Relaxed structures: TaCu2Al

In TaCu2Al, a fraction x of the Ta atoms was replaced by Mo. Every composition used one cell of 12 atoms with 3 of these sites, and the atoms and the lattice relaxed.

TaCu2Al (Cmmm), relaxed in r2SCAN (our DFT code):
{"group": "Cmmm", "cell": {"a": 4.046, "b": 4.055, "c": 6.701}, "sites": [["Al", "2c", 0, 0.5, 0.5], ["Cu", "4k", 0, 0, 0.2765], ["Ta", "2b", 0, 0.5, 0]]}

TaCu2Al (Cmmm), relaxed in PBEsol (our DFT code):
{"group": "Cmmm", "cell": {"a": 4.01, "b": 4.021, "c": 6.755}, "sites": [["Al", "2c", 0, 0.5, 0.5], ["Cu", "4k", 0, 0, 0.2747], ["Ta", "2b", 0, 0.5, 0]]}

TaCu2Al (Cmmm), relaxed in vdW-DF3-opt1 (Quantum ESPRESSO):
{"group": "Cmmm", "cell": {"a": 4.003, "b": 4.017, "c": 6.779}, "sites": [["Al", "2c", 0, 0.5, 0.5], ["Cu", "4k", 0, 0, 0.2748], ["Ta", "2b", 0, 0.5, 0]]}

TaCu2Al (Cmmm), relaxed in r2SCAN+rVV10 (our DFT code):
{"group": "Cmmm", "cell": {"a": 4.038, "b": 4.047, "c": 6.671}, "sites": [["Al", "2c", 0, 0.5, 0.5], ["Cu", "4k", 0, 0, 0.2764], ["Ta", "2b", 0, 0.5, 0]]}

Ta2MoCu6Al3 (Cmmm), relaxed in PBEsol (our DFT code):
{"group": "Cmmm", "cell": {"a": 3.966, "b": 11.883, "c": 6.813}, "sites": [["Al", "2c", 0, 0.5, 0.5], ["Al", "4j", 0, 0.1684, 0.5], ["Cu", "4k", 0, 0, 0.2778], ["Cu", "8n", 0, 0.333, 0.2708], ["Mo", "2b", 0, 0.5, 0], ["Ta", "4i", 0, 0.1603, 0]]}

Ta2MoCu6Al3 (Cmmm), relaxed in vdW-DF3-opt1 (Quantum ESPRESSO):
{"group": "Cmmm", "cell": {"a": 3.966, "b": 11.89, "c": 6.816}, "sites": [["Al", "2c", 0, 0.5, 0.5], ["Al", "4j", 0, 0.1684, 0.5], ["Cu", "4k", 0, 0, 0.2783], ["Cu", "8n", 0, 0.3329, 0.271], ["Mo", "2b", 0, 0.5, 0], ["Ta", "4i", 0, 0.1604, 0]]}

Ta2MoCu6Al3 (Cmmm), relaxed in r2SCAN+rVV10 (our DFT code):
{"group": "Cmmm", "cell": {"a": 3.972, "b": 11.901, "c": 6.803}, "sites": [["Al", "2c", 0, 0.5, 0.5], ["Al", "4j", 0, 0.1683, 0.5], ["Cu", "4k", 0, 0, 0.2797], ["Cu", "8n", 0, 0.3328, 0.2723], ["Mo", "2b", 0, 0.5, 0], ["Ta", "4i", 0, 0.1603, 0]]}

Ta2MoCu6Al3 (Cmmm), relaxed in HSEsol+SOC (our DFT code):
{"group": "Cmmm", "cell": {"a": 3.96, "b": 11.863, "c": 6.813}, "sites": [["Al", "2c", 0, 0.5, 0.5], ["Al", "4j", 0, 0.1687, 0.5], ["Cu", "4k", 0, 0, 0.2804], ["Cu", "8n", 0, 0.3327, 0.2717], ["Mo", "2b", 0, 0.5, 0], ["Ta", "4i", 0, 0.1589, 0]]}

Ta2MoCu6Al3 (Cmmm), relaxed in HSE06 (our DFT code):
{"group": "Cmmm", "cell": {"a": 3.986, "b": 11.942, "c": 6.901}, "sites": [["Al", "2c", 0, 0.5, 0.5], ["Al", "4j", 0, 0.1688, 0.5], ["Cu", "4k", 0, 0, 0.2801], ["Cu", "8n", 0, 0.3328, 0.2716], ["Mo", "2b", 0, 0.5, 0], ["Ta", "4i", 0, 0.1589, 0]]}

TaMo2Cu6Al3 (Cmmm), relaxed in PBEsol (our DFT code):
{"group": "Cmmm", "cell": {"a": 3.928, "b": 11.775, "c": 6.826}, "sites": [["Al", "2c", 0, 0.5, 0.5], ["Al", "4j", 0, 0.1652, 0.5], ["Cu", "4k", 0, 0, 0.2695], ["Cu", "8n", 0, 0.3326, 0.2725], ["Mo", "4i", 0, 0.1701, 0], ["Ta", "2b", 0, 0.5, 0]]}

TaMo2Cu6Al3 (Cmmm), relaxed in HSE06 (our DFT code):
{"group": "Cmmm", "cell": {"a": 3.943, "b": 11.826, "c": 6.909}, "sites": [["Al", "2c", 0, 0.5, 0.5], ["Al", "4j", 0, 0.1648, 0.5], ["Cu", "4k", 0, 0, 0.2708], ["Cu", "8n", 0, 0.3325, 0.2742], ["Mo", "4i", 0, 0.1706, 0], ["Ta", "2b", 0, 0.5, 0]]}

MoCu2Al (Cmmm), relaxed in r2SCAN (our DFT code):
{"group": "Cmmm", "cell": {"a": 3.915, "b": 3.92, "c": 6.815}, "sites": [["Al", "2c", 0, 0.5, 0.5], ["Cu", "4k", 0, 0, 0.2723], ["Mo", "2b", 0, 0.5, 0]]}

MoCu2Al (Cmmm), relaxed in PBEsol (our DFT code):
{"group": "Cmmm", "cell": {"a": 3.894, "b": 3.895, "c": 6.826}, "sites": [["Al", "2c", 0, 0.5, 0.5], ["Cu", "4k", 0, 0, 0.27], ["Mo", "2b", 0, 0.5, 0]]}

MoCu2Al (Cmmm), relaxed in r2SCAN+rVV10 (our DFT code):
{"group": "Cmmm", "cell": {"a": 3.906, "b": 3.91, "c": 6.79}, "sites": [["Al", "2c", 0, 0.5, 0.5], ["Cu", "4k", 0, 0, 0.2723], ["Mo", "2b", 0, 0.5, 0]]}

MoCu2Al (Cmmm), relaxed in HSEsol+SOC (our DFT code):
{"group": "Cmmm", "cell": {"a": 3.886, "b": 3.891, "c": 6.791}, "sites": [["Al", "2c", 0, 0.5, 0.5], ["Cu", "4k", 0, 0, 0.2721], ["Mo", "2b", 0, 0.5, 0]]}

MoCu2Al (Cmmm), relaxed in HSE06 (our DFT code):
{"group": "Cmmm", "cell": {"a": 3.91, "b": 3.915, "c": 6.876}, "sites": [["Al", "2c", 0, 0.5, 0.5], ["Cu", "4k", 0, 0, 0.2719], ["Mo", "2b", 0, 0.5, 0]]}
